Tetragonal LaCu2AsP from first principles

This crystal was built from LaRu2AsP (I4mm) by replacing Ru by Cu.

Our DFT code relaxed the cell in r2SCAN, with our DFT code's soft PAW datasets, plane waves to 500 eV, Gaussian smearing of 0.1 eV. A copy was also relaxed with PBEsol (our DFT code).

Computing times, on virtual CPUs of a shared AMD EPYC server
Method | k-points | One run
r2SCAN (our DFT code) | 9×9×9 | 47 s on 1 CPU
PBEsol (our DFT code) | 9×9×9 | 31 s on 1 CPU
MS1 (VASP) | 9×9×9 | not given
SCAN (GPAW) | 9×9×9 | not given
HSE06 (our DFT code) | 7×7×7 | 60 s on 4 CPUs
HSE12s+SOC (our DFT code) | 7×7×7 | 5.2 min on 12 CPUs
One run is the wall time to compute the 5-atom cell from scratch, at fixed geometry with those k-points, plus any analysis of its bands, orbitals and charges, which differs between methods.

The formation energy's elemental references include orthorhombic P. The plasma energy is the unscreened one, from the bands' slopes on the Fermi surface, which was sampled on a fine grid of its own, and not on the k-mesh. It is not the plasmon's energy, which is shifted by transitions between bands. Among metals that have been measured, Drude fits to optical data mostly come within 10% of such values for simple and noble metals. They are up to about 40% lower for transition metals and their compounds, and lower still for strongly correlated ones. The mean over directions is a root mean square, and can be far from the value in any one direction: here the values in the basal plane and along c differ by a factor of up to 1.5. The resistivity is only the part that phonons cause in a perfect, ordered crystal, by the Boltzmann equation with harmonic phonons and no thermal expansion. In tests, half of 74 compounds measured 1.1 to 2 times r2SCAN's value, or 1.2 to 2.1 times PBEsol's, in part from their defects. A quarter measured more, carbides often several times as much, and a few about a third less than was computed. The mean over directions is the inverse of the mean conductivity, and is near a polycrystal's value.

data_LaCu2AsP
_symmetry_space_group_name_H-M 'I4mm'
_symmetry_Int_Tables_number 107
_cell_length_a 3.961
_cell_length_b 3.961
_cell_length_c 11.396
_cell_angle_alpha 90
_cell_angle_beta 90
_cell_angle_gamma 90
loop_
_atom_site_label
_atom_site_fract_x
_atom_site_fract_y
_atom_site_fract_z
P1 0 0 0.3666
As1 0 0 0.6291
Cu1 0 0.5 0.2587
La1 0 0 0.9986

At 0 K, r2SCAN finds no imaginary vibration in a supercell of 320 atoms.

Formation energy (eV/atom): r2SCAN gives −0.799, PBEsol gives −0.745
Volume per atom (Å³): r2SCAN gives 17.88, PBEsol gives 17.18
Resistivity from phonons at 300 K (mean over directions), in μΩ cm: r2SCAN gives 34.1, PBEsol gives 28.0
Drude plasma energy (mean over directions), in eV: r2SCAN gives 4.28, PBEsol gives 4.49

It has no band gap in r2SCAN. It has none in HSE06 or HSE12s+SOC either.